Crystal record: Cu2SnO2 (C2/c)

This crystal was modelled from Cu2PbO2 (C2/c) by replacing Pb by Sn.

Structure relaxed by r2SCAN in our DFT code. Also run on that structure: the hybrid HSE06 (VASP). Relaxed separately: PBEsol (our DFT code).

Computing times, on virtual CPUs of a shared AMD EPYC server
Method | k-points | One run
r2SCAN (our DFT code) | 6×6×6 | 60 s on 1 CPU
PBEsol (our DFT code) | 6×6×6 | 46 s on 1 CPU
r2SCAN+rVV10 (our DFT code) | 6×6×6 | 40 s on 1 CPU
HSE06 (VASP) | 3×3×3 | not given
HISS (our DFT code) | 3×3×3 | 38 s on 1 CPU
One run is the wall time to compute the 10-atom cell from scratch, at fixed geometry with those k-points, plus any analysis of its bands, orbitals and charges, which differs between methods. Semilocal runs correct the energies, forces and stresses of HSE06 (VASP) and HISS (our DFT code) for a coarse k-mesh, and a single run's time leaves them out.

For the thermal conductivity, force constants were fitted to randomly displaced supercells, with k-meshes of their own, for the phonons' Boltzmann equation with three-phonon, four-phonon and isotope scattering. The crystal is perfect, ordered and at its 0 K volume, and conduction and scattering by electrons are left out. With r2SCAN or PBEsol, half of about 90 measured crystals came within a fifth and nine in ten within a factor of 2, not counting the softest and most anharmonic, for which no value is given. Heat that tunnels between modes is added, by Wigner's formula. A learned potential lacks long-range dipole forces, and is typically 10 to 25% from DFT. The HSE06 k-mesh is coarse, which can put its gap about 0.05 eV off.

Monoclinic, C2/c (No. 15), with a = 8.007 Å, b = 8.152 Å, c = 5.730 Å, β = 132.3°
O 8f (0.200, 0.441, 0.280)
Cu 4d (1/4, 3/4, 0), 4a (0, 0, 0)
Sn 4e (0, 0.627, 1/4)

Method | Band gap (eV) | Formation energy (eV/atom) | Volume per atom (Å³) | Mean lattice thermal conductivity at 300 K (W/(m K))
r2SCAN | 0.73 | −0.822 | 13.82 | 2.58
HSE06 | 1.34 | n/a | n/a | n/a
PBEsol | 0.31 | −0.764 | 13.45 | n/a

In r2SCAN the gap is indirect; the valence edge is mainly Cu d and O p. With a new fit of force constants to other supercells, with denser k-meshes, and a denser mesh of phonons, r2SCAN gives a mean lattice thermal conductivity at 300 K of 2.84 W/(m K). The hybrid HISS in our DFT code disagrees on the band gap, giving 2.03 eV.

At 0 K, r2SCAN finds no imaginary vibration at the zone centre.